Tetragonal Rb2MgSnSe4 from first principles

This crystal was derived from Na2MgSnSe4 (I-4) by replacing Na by Rb.

Structure relaxed by r2SCAN in our DFT code. Also run on that structure: the hybrid HSE06 (our DFT code). Relaxed separately: PBEsol (our DFT code) and the machine-learned potential PET-OMAD-S.

Computing times, on virtual CPUs of a shared AMD EPYC server
Method | k-points | One run
r2SCAN (our DFT code) | 5×5×5 | 69 s on 1 CPU
PBEsol (our DFT code) | 5×5×5 | 47 s on 1 CPU
r2SCAN+D3(BJ)-ATM (our DFT code) | 5×5×5 | 81 s on 1 CPU
rMGGAC (VASP) | 5×5×5 | not given
HSE06 (our DFT code) | 3×3×3 | 67 s on 1 CPU
DD-RSH-CAM (our DFT code) | 3×3×3 | 1.8 min on 1 CPU
PET-OMAD-S | n/a | under 1 s on 1 CPU
One run is the wall time to compute the 8-atom cell from scratch, at fixed geometry with those k-points, plus any analysis of its bands, orbitals and charges, which differs between methods. One run of DD-RSH-CAM (our DFT code) leaves out the run for its permittivity.

The cell's proportions changed by 23% as it relaxed. A review of the runs doubts the band gap, harmonic-mean electron mass and harmonic-mean hole mass from rMGGAC (VASP), as the run may have ended in a false, metastable or unconverged electronic or spin state.

Property | r2SCAN | HSE06 | PBEsol | PET-OMAD-S
Band gap (eV) | 2.38 | 2.81 | 1.83 | n/a
Formation energy (eV/atom) | −1.157 | n/a | −0.952 | −0.946
Volume per atom (Å³) | 33.51 | n/a | 32.59 | 32.59
Mean static permittivity | 9.4 | n/a | 11.0 | n/a
Harmonic-mean electron mass (m_e) | 0.373 | n/a | 0.296 | n/a
Harmonic-mean hole mass (m_e) | 0.83 | n/a | 0.71 | n/a
Long-wavelength refractive index | 2.10 | n/a | 2.25 | n/a

In r2SCAN the gap is direct; the valence edge is mainly Se p. rMGGAC in the program VASP disagrees on the harmonic-mean electron mass, giving 0.505 m_e. The hybrid DD-RSH-CAM in our DFT code disagrees on the band gap, giving 3.57 eV.

At 0 K, r2SCAN finds no imaginary vibration at the zone centre, though PBEsol finds it unstable against strain.

The crystal is tetragonal (I-4). Its primitive cell in POSCAR format:
Rb2MgSnSe4
1.0
-3.8723 3.8723 4.4703
3.8723 -3.8723 4.4703
3.8723 3.8723 -4.4703
Rb Mg Se Sn
2 1 4 1
Direct
0 0 0
0.25 0.75 0.5
0.5 0.5 0
0.4494 0.8713 0.1065
0.1287 0.2352 0.5781
0.7648 0.343 0.8935
0.657 0.5506 0.4219
0.75 0.25 0.5

Mg has 4 Se at 2.57 Å; Sn has 4 Se at 2.54 Å.